Relaxed structures: TlBr

A uniaxial stress strained TlBr along [001]. Positive strain is tensile. The atoms and the rest of the lattice relaxed, so that the only stress is the imposed one.

TlBr (Fm-3m), -1.2% uniaxial strain along [001], relaxed in PBEsol (VASP):
{"group": "I4/mmm", "cell": {"a": 4.645, "c": 6.48}, "sites": [["Br", "2b", 0, 0, 0.5], ["Tl", "2a", 0, 0, 0]]}

TlBr (Fm-3m), +1.2% uniaxial strain along [001], relaxed in PBEsol (VASP):
{"group": "I4/mmm", "cell": {"a": 4.631, "c": 6.638}, "sites": [["Br", "2b", 0, 0, 0.5], ["Tl", "2a", 0, 0, 0]]}

TlBr (Fm-3m), +2.4% uniaxial strain along [001], relaxed in PBEsol (VASP):
{"group": "I4/mmm", "cell": {"a": 4.624, "c": 6.717}, "sites": [["Br", "2b", 0, 0, 0.5], ["Tl", "2a", 0, 0, 0]]}

TlBr (Fm-3m), +2.4% uniaxial strain along [001], other dimensions held, relaxed in PBEsol (VASP):
{"group": "I4/mmm", "cell": {"a": 4.638, "c": 6.717}, "sites": [["Br", "2b", 0, 0, 0.5], ["Tl", "2a", 0, 0, 0]]}
